Relaxed structures: Cu8Ti3

In Cu8Ti3, a fraction x of the Ti atoms was replaced by Pt. Every composition used one cell of 11 atoms with 3 of these sites, and the atoms and the lattice relaxed.

Cu8Ti2Pt (C2/m), spin-polarized, relaxed in PBEsol (VASP):
{"group": "C2/m", "cell": {"a": 8.208, "b": 3.64, "c": 9.604, "beta": 105.67}, "sites": [["Cu", "4i", 0.047, 0.5, 0.8182], ["Cu", "4i", 0.1382, 0.5, 0.4556], ["Cu", "4i", 0.1747, 0, 0.2704], ["Cu", "4i", 0.2279, 0.5, 0.0908], ["Pt", "2a", 0, 0, 0], ["Ti", "4i", 0.0983, 0, 0.6426]]}

Cu8TiPt2 (Cm), relaxed in PBEsol (VASP):
{"group": "Cm", "cell": {"a": 8.164, "b": 3.716, "c": 9.443, "beta": 106.47}, "sites": [["Cu", "2a", 0.0402, 0.5, 0.8162], ["Cu", "2a", 0.1447, 0.5, 0.4559], ["Cu", "2a", 0.1875, 0, 0.2694], ["Cu", "2a", 0.2258, 0.5, 0.0883], ["Cu", "2a", 0.2701, 0, 0.9101], ["Cu", "2a", 0.3131, 0.5, 0.7285], ["Cu", "2a", 0.3594, 0, 0.5453], ["Cu", "2a", 0.4579, 0, 0.1848], ["Pt", "2a", 0.4175, 0.5, 0.3663], ["Pt", "2a", 0.498, 0.5, 0.0006], ["Ti", "2a", 0.0858, 0, 0.6345]]}

Cu8Pt3 (C2/m), relaxed in PBEsol (VASP):
{"group": "C2/m", "cell": {"a": 8.17, "b": 3.698, "c": 9.425, "beta": 105.59}, "sites": [["Cu", "4i", 0.0456, 0.5, 0.8191], ["Cu", "4i", 0.1382, 0.5, 0.455], ["Cu", "4i", 0.1818, 0, 0.2714], ["Cu", "4i", 0.2265, 0.5, 0.0899], ["Pt", "2a", 0, 0, 0], ["Pt", "4i", 0.0926, 0, 0.6407]]}
